Relaxed structures: InGa2Al2P5

The amount of Si in InGa2Al2P5 was varied, by putting it in place of one Al atom (site 2 of 2) in cells of 50 and 20 atoms. In each cell the atoms and the lattice relaxed.

Si substituting for Al (site 2 of 2) in InGa2Al2P5 (Imm2), 10% Si, relaxed in LDA (VASP):
50
Lattice="-7.7574 3.8807 0 -3.8789 -7.7617 0 -5.8182 -1.9405 13.7284" pbc="T T T"
Ga -11.624 -3.86 0.048
Ga -7.77 -3.902 0.048
Ga -7.758 0 0.042
Ga -3.864 -3.901 0.053
Ga -3.893 0.02 0.053
P -9.697 -3.881 1.38
P -5.819 -3.945 1.414
P -9.691 0.025 1.375
P -5.824 -0.026 1.375
P -1.939 0.064 1.414
Si -5.818 -5.821 2.704
Al -5.832 -1.954 2.727
Al -9.709 -1.926 2.682
Al -1.926 -1.927 2.727
Al -5.806 1.926 2.682
P -7.693 -5.822 3.994
P -11.701 -1.94 3.994
P -7.782 -1.934 4.035
P -3.879 -1.94 4.032
P -7.733 1.934 4.035
Ga -11.657 -3.895 5.357
Ga -7.737 -3.867 5.357
Ga -3.901 -3.869 5.363
Ga -7.758 0 5.369
Ga -3.856 -0.012 5.363
P -9.697 -3.881 6.638
P -13.573 -3.883 6.682
P -5.821 -3.879 6.682
P -9.709 -0.016 6.656
P -5.806 0.016 6.656
In -9.699 -5.811 8.224
In -9.695 -1.951 8.224
In -13.576 -1.941 8.242
In -5.813 -1.923 8.225
In -9.702 1.923 8.225
P -11.637 -5.817 9.786
P -7.762 -5.822 9.796
P -11.632 -1.94 9.796
P -7.757 -1.945 9.786
P -11.636 1.94 9.79
Al -11.636 -7.762 11.098
Al -15.502 -3.886 11.113
Al -11.63 -3.879 11.117
Al -7.764 -3.883 11.117
Al -11.649 0.005 11.113
P -9.695 -7.76 12.443
P -9.699 -0.002 12.443
P -13.563 -3.892 12.467
P -9.697 -3.881 12.483
P -13.588 0.011 12.467

Si substituting for Al (site 2 of 2) in InGa2Al2P5 (Imm2), 25% Si, relaxed in LDA (VASP):
20
Lattice="-3.9079 3.8739 0 -3.8984 -3.8645 0 1.9492 1.9322 13.5919" pbc="T T T"
Ga -3.903 0.005 0.081
Ga 0 0 0.082
P -5.855 -0.04 1.407
P -1.951 0.049 1.407
Al -1.949 -1.932 2.695
Si -1.954 1.937 2.694
P -3.942 -1.93 3.934
P -3.865 1.94 3.934
Ga -3.903 0.005 5.284
Ga 0 0 5.282
P -5.856 0.034 6.564
P -1.95 -0.024 6.564
In -1.954 1.937 8.112
In -1.949 -1.932 8.166
P -3.891 1.932 9.691
P -0.017 1.942 9.691
Al -3.903 0.005 11.032
Al 0 0 11
P -1.932 0 12.354
P -1.975 3.873 12.354
